Relaxed structures: KO2Cl

In KO2Cl, every K atom was replaced by Li or Na. Each began in the structure of KO2Cl, and the atoms and the lattice relaxed within its symmetry.

KO2Cl (Cmcm), relaxed in PBEsol (VASP):
{"group": "Cmcm", "cell": {"a": 6.074, "b": 6.346, "c": 7.368}, "sites": [["Cl", "4c", 0, 0.4677, 0.75], ["K", "4a", 0, 0, 0], ["O", "8g", 0.2105, 0.322, 0.75]]}

KO2Cl (Cmcm), relaxed in vdW-DF2 (VASP):
{"group": "Cmcm", "cell": {"a": 6.221, "b": 6.515, "c": 7.392}, "sites": [["Cl", "4c", 0, 0.4632, 0.75], ["K", "4a", 0, 0, 0], ["O", "8g", 0.2123, 0.3165, 0.75]]}

KO2Cl (Cmcm), relaxed in r2SCAN (VASP):
{"group": "Cmcm", "cell": {"a": 6.146, "b": 6.307, "c": 7.318}, "sites": [["Cl", "4c", 0, 0.4696, 0.75], ["K", "4a", 0, 0, 0], ["O", "8g", 0.2071, 0.3228, 0.75]]}

KO2Cl (Cmcm), relaxed in HSE06 (VASP):
{"group": "Cmcm", "cell": {"a": 6.162, "b": 6.495, "c": 7.464}, "sites": [["Cl", "4c", 0, 0.4682, 0.75], ["K", "4a", 0, 0, 0], ["O", "8g", 0.2044, 0.3283, 0.75]]}

KO2Cl (Cmcm), relaxed in LDA (SIESTA):
{"group": "Cmcm", "cell": {"a": 5.951, "b": 5.943, "c": 7.009}, "sites": [["Cl", "4c", 0, 0.4745, 0.75], ["K", "4a", 0, 0, 0], ["O", "8g", 0.2149, 0.3143, 0.75]]}

LiO2Cl (Cmcm), relaxed in vdW-DF2 (VASP):
{"group": "Cmcm", "cell": {"a": 5.284, "b": 7.23, "c": 6.183}, "sites": [["Cl", "4c", 0, 0.3952, 0.25], ["Li", "4a", 0, 0, 0], ["O", "8g", 0.2465, 0.0219, 0.25]]}

LiO2Cl (Cmcm), relaxed in r2SCAN (VASP):
{"group": "Cmcm", "cell": {"a": 5.181, "b": 7.067, "c": 6.045}, "sites": [["Cl", "4c", 0, 0.3905, 0.25], ["Li", "4a", 0, 0, 0], ["O", "8g", 0.2488, 0.4833, 0.75]]}

LiO2Cl (Cmcm), relaxed in HSE06 (VASP) (doubtful: it relaxed to a cell whose proportions differ from the given one's by over 8%):
{"group": "Cmcm", "cell": {"a": 5.144, "b": 7.577, "c": 6.099}, "sites": [["Cl", "4c", 0, 0.3864, 0.25], ["Li", "4a", 0, 0, 0], ["O", "8g", 0.2472, 0.4975, 0.75]]}

LiO2Cl (Cmcm), relaxed in LDA (SIESTA) (doubtful: it relaxed to a cell whose proportions differ from the given one's by over 8%):
{"group": "Cmcm", "cell": {"a": 5.189, "b": 6.38, "c": 5.786}, "sites": [["Cl", "4c", 0, 0.4307, 0.25], ["Li", "4a", 0, 0, 0], ["O", "8g", 0.2479, 0.0749, 0.25]]}

NaO2Cl (Cmcm), unstable to distortion according to a learned potential, relaxed in vdW-DF2 (VASP):
{"group": "Cmcm", "cell": {"a": 5.747, "b": 6.639, "c": 6.705}, "sites": [["Cl", "4c", 0, 0.4715, 0.25], ["Na", "4a", 0, 0, 0], ["O", "8g", 0.2311, 0.3869, 0.75]]}

NaO2Cl (Cmcm), unstable to distortion according to a learned potential, relaxed in r2SCAN (VASP):
{"group": "Cmcm", "cell": {"a": 5.668, "b": 6.395, "c": 6.544}, "sites": [["Cl", "4c", 0, 0.4706, 0.25], ["Na", "4a", 0, 0, 0], ["O", "8g", 0.2253, 0.3859, 0.75]]}

NaO2Cl (Cmcm), unstable to distortion according to a learned potential, relaxed in HSE06 (VASP):
{"group": "Cmcm", "cell": {"a": 5.637, "b": 6.768, "c": 6.816}, "sites": [["Cl", "4c", 0, 0.4493, 0.25], ["Na", "4a", 0, 0, 0], ["O", "8g", 0.225, 0.4189, 0.75]]}

NaO2Cl (Cmcm), unstable to distortion according to a learned potential, relaxed in LDA (SIESTA):
{"group": "Cmcm", "cell": {"a": 5.602, "b": 6.018, "c": 6.281}, "sites": [["Cl", "4c", 0, 0.4857, 0.25], ["Na", "4a", 0, 0, 0], ["O", "8g", 0.2289, 0.3567, 0.75]]}
